Relaxed structures: Sc2PtSn

Films of Sc2PtSn with (010) faces were cut to different thicknesses. Each has the bulk's composition, and bare surfaces. Indices refer to the conventional cell of the ordered crystal (P21/m). The in-plane lattice was held at the bulk's, and all atoms relaxed.

The (010) surface of Sc2PtSn (P21/m), 4.4 Å film, relaxed in r2SCAN:
8
Lattice="7.1143 0.0571 0 -2.1966 5.2807 0 0 0 15.2047" pbc="T T F"
Sn 3.941 3.675 6.14
Sc 2.575 1.012 6.61
Sc 6.093 1.398 6.737
Pt 0.772 3.498 6.779
Pt 4.146 1.84 8.426
Sc -1.175 3.94 8.467
Sc 2.343 4.326 8.594
Sn 0.977 1.663 9.064

The (010) surface of Sc2PtSn (P21/m), 4.4 Å film, relaxed in PBEsol:
8
Lattice="6.9746 0.0001 0 -2.1957 5.258 0 0 0 15.2047" pbc="T T F"
Sn 3.789 3.61 6.154
Sc 2.497 0.912 6.575
Sc 5.965 1.342 6.733
Pt 0.786 3.434 6.783
Pt 3.993 1.824 8.422
Sc -1.186 3.916 8.471
Sc 2.282 4.346 8.63
Sn 0.99 1.648 9.051

The (010) surface of Sc2PtSn (P21/m), 6.6 Å film, relaxed in r2SCAN:
12
Lattice="7.1143 0.0571 0 -2.1966 5.2807 0 0 0 17.4095" pbc="T T F"
Sn 3.896 3.682 6.203
Sc 2.709 0.899 6.475
Sc 5.981 1.485 6.735
Pt 0.805 3.493 6.752
Sn 1.04 1.498 8.705
Pt 4.084 1.887 8.705
Sc -1.094 3.903 8.705
Sc 2.285 4.376 8.705
Sc 5.981 1.485 10.674
Pt 0.805 3.493 10.658
Sc 2.709 0.899 10.935
Sn 3.896 3.682 11.207

The (010) surface of Sc2PtSn (P21/m), 6.6 Å film, relaxed in PBEsol:
12
Lattice="6.9746 0.0001 0 -2.1957 5.258 0 0 0 17.4095" pbc="T T F"
Sn 3.807 3.619 6.233
Sc 2.611 0.845 6.463
Sc 5.85 1.423 6.722
Pt 0.789 3.455 6.74
Sn 1 1.494 8.705
Pt 3.965 1.844 8.705
Sc -1.096 3.886 8.705
Sc 2.225 4.377 8.705
Sc 5.85 1.423 10.687
Pt 0.789 3.455 10.67
Sc 2.611 0.845 10.947
Sn 3.807 3.619 11.176

The (010) surface of Sc2PtSn (P21/m), 8.8 Å film, relaxed in r2SCAN:
16
Lattice="7.1143 0.0571 0 -2.1966 5.2807 0 0 0 19.6142" pbc="T T F"
Sn 3.978 3.779 6.222
Sc 2.591 1.062 6.465
Pt 0.626 3.599 6.737
Sc 5.96 1.509 6.78
Pt 4.048 1.918 8.617
Sc 2.168 4.455 8.598
Sc -1.118 3.97 8.733
Sn 1.025 1.621 8.795
Sn 3.893 3.717 10.82
Sc 6.035 1.368 10.881
Sc 2.75 0.883 11.016
Pt 0.87 3.42 10.997
Sc -1.042 3.829 12.834
Pt 4.292 1.739 12.877
Sc 2.326 4.276 13.149
Sn 0.939 1.559 13.392

The (010) surface of Sc2PtSn (P21/m), 8.8 Å film, relaxed in PBEsol:
16
Lattice="6.9746 0.0001 0 -2.1957 5.258 0 0 0 19.6142" pbc="T T F"
Sn 3.864 3.702 6.243
Sc 2.498 0.988 6.462
Sc 5.837 1.445 6.75
Pt 0.631 3.542 6.727
Pt 3.943 1.874 8.616
Sc 2.118 4.441 8.608
Sc -1.117 3.948 8.719
Sn 0.982 1.608 8.799
Sn 3.796 3.65 10.815
Sc 5.896 1.31 10.895
Sc 2.661 0.818 11.006
Pt 0.836 3.384 10.998
Pt 4.148 1.716 12.887
Sc -1.058 3.813 12.864
Sc 2.281 4.27 13.152
Sn 0.915 1.556 13.371
